Crystal record: La2ZnMo3O10 (I-4m2)

La2ZnMo3O10 was modelled from La2ZnTi3O10 (I-4m2) by replacing Ti by Mo.

VASP relaxed the cell in PBE, with PBE PAW potentials (O, Zn, Mo_sv, La), a 520 eV cutoff, Gaussian smearing of 0.1 eV. A copy was also relaxed with the machine-learned potential MACE-MPA-0.

Computing times, on virtual CPUs of a shared server
Method | k-points | One run
PBE (VASP) | 8×8×8 | 5.3 min on 16 CPUs
TPSS (VASP) | 8×8×8 | 84 min on 16 CPUs
MACE-MPA-0 | n/a | under 1 s on 1 CPU
One run is the wall time to compute the 16-atom cell from scratch, at fixed geometry with those k-points, plus any analysis of its bands, orbitals and charges, which differs between methods.

A machine-learned potential finds that this structure, once disturbed, distorts and gains at least 35 meV per atom. PBE often misses the gap of magnetic compounds like this one. The spins were started parallel, and another order may lie lower.

Formation energy (eV/atom): PBE gives −2.239
Spin moment per atom (μB): PBE gives 0.09
Volume per atom (Å³): PBE gives 13.11, MACE-MPA-0 gives 13.71
Bulk modulus (GPa): MACE-MPA-0 gives 103

It has no band gap in PBE, and the states at the Fermi level are mainly Mo d.

At 0 K, MACE-MPA-0 finds it unstable, with imaginary vibration in a supercell of 64 atoms (down to 213i cm⁻¹).

The crystal is tetragonal (I-4m2). Its primitive cell in extended XYZ format, in Å:
16
Lattice="0.5464 -2.7568 -2.8104 0.5464 -2.7568 2.8104 -13.0219 -2.5811 -2.8104" pbc="T T T"
O 0.263 -1.38 -1.405
O -12.738 -3.957 -1.405
O -3.564 -2.139 -1.405
O -2.87 -4.866 -1.405
O -8.513 -5.985 -1.405
O -8.911 -3.199 -1.405
O -5.289 -3.913 -2.81
O -6.64 -4.181 0
O -1.42 -3.146 -2.81
O -10.509 -4.948 0
Mo -3.436 -3.546 -2.81
Mo -8.493 -4.549 0
Mo 0 0 0
Zn -6.238 -2.669 -1.405
La -10.323 -4.911 -2.81
La -1.606 -3.183 0